Trigonal TiHf2NbC4 from first principles

The starting structure is that of HfC (Fm-3m), with 1/4 of the Hf replaced by Ti and 1/4 of the Hf replaced by Nb in one ordered arrangement.

How was it computed?
r2SCAN: meta-GGA DFT (our DFT code), gave the structure
PBEsol: plane-wave DFT (our DFT code), relaxed for itself
PET-OMAD-S: machine-learned potential, relaxed for itself

Computing times, on virtual CPUs of a shared AMD EPYC server
Method | k-points | One run
r2SCAN (our DFT code) | 13×13×13 | 1.9 min on 2 CPUs
r2SCAN (VASP) | 13×13×13 | not given
PBEsol (our DFT code) | 13×13×13 | 2.2 min on 1 CPU
r2SCAN+SOC (our DFT code) | 13×13×13 | 2.3 min on 4 CPUs
HSE06 (our DFT code) | 12×12×12 | 1.8 min on 16 CPUs
HSEsol (our DFT code) | 12×12×12 | 74 s on 16 CPUs
PET-OMAD-S | n/a | under 1 s on 1 CPU
One run is the wall time to compute the 8-atom cell from scratch, at fixed geometry with those k-points, plus any analysis of its bands, orbitals and charges, which differs between methods.

The formation energy's elemental references include diamond-cubic C. The density of states is a broadened average over interpolated bands, and can be 20% or more from the value at the Fermi level itself.

Where are the atoms?
The crystal is trigonal (R3m). Its primitive cell in extended XYZ format, in Å:
8
Lattice="1.6023 2.7753 0 -1.6023 2.7753 0 0 -1.8502 10.4243" pbc="T T T"
C 0 1.85 9.212
C 0 3.7 6.508
C 0 0 3.799
C 0 1.85 1.341
Ti 0 3.7 2.573
Nb 0 0 0.084
Hf 0 0 7.837
Hf 0 1.85 5.131

What does the calculation predict?
Property | r2SCAN | PBEsol | PET-OMAD-S
Formation energy (eV/atom) | −1.001 | −0.888 | −0.904
Volume per atom (Å³) | 11.59 | 11.34 | 11.33
Bulk modulus (GPa) | n/a | 269 | 245
Density of states at E_F (states/eV per atom) | 0.22 | 0.24 | n/a
Shear modulus (GPa) | n/a | 201 | 171
Debye temperature from elasticity (K) | n/a | 657 | 606
Highest phonon at Γ (cm⁻¹) | n/a | 709 | 698

It has no band gap in r2SCAN. It has none in HSE06 or HSEsol either.

What is known of its stability?
At 0 K, PBEsol finds no imaginary vibration at the zone centre.